Relaxed structures: Sc2AlN3

In Sc2AlN3, a fraction x of the Sc atoms was replaced by Y. Every composition used one cell of 12 atoms with 4 of these sites, and the atoms and the lattice relaxed.

YSc3Al2N6 (C2), relaxed in PBE:
{"group": "C2", "cell": {"a": 5.534, "b": 9.384, "c": 5.526, "beta": 111.01}, "sites": [["Al", "2a", 0, 0.4962, 0], ["Al", "2b", 0, 0.0019, 0.5], ["N", "4c", 0.2396, 0.9946, 0.2493], ["N", "4c", 0.2405, 0.3492, 0.2425], ["N", "4c", 0.2434, 0.1561, 0.7565], ["Sc", "2a", 0, 0.1639, 0], ["Sc", "2a", 0, 0.8346, 0], ["Sc", "2b", 0, 0.3348, 0.5], ["Y", "2b", 0, 0.6688, 0.5]]}
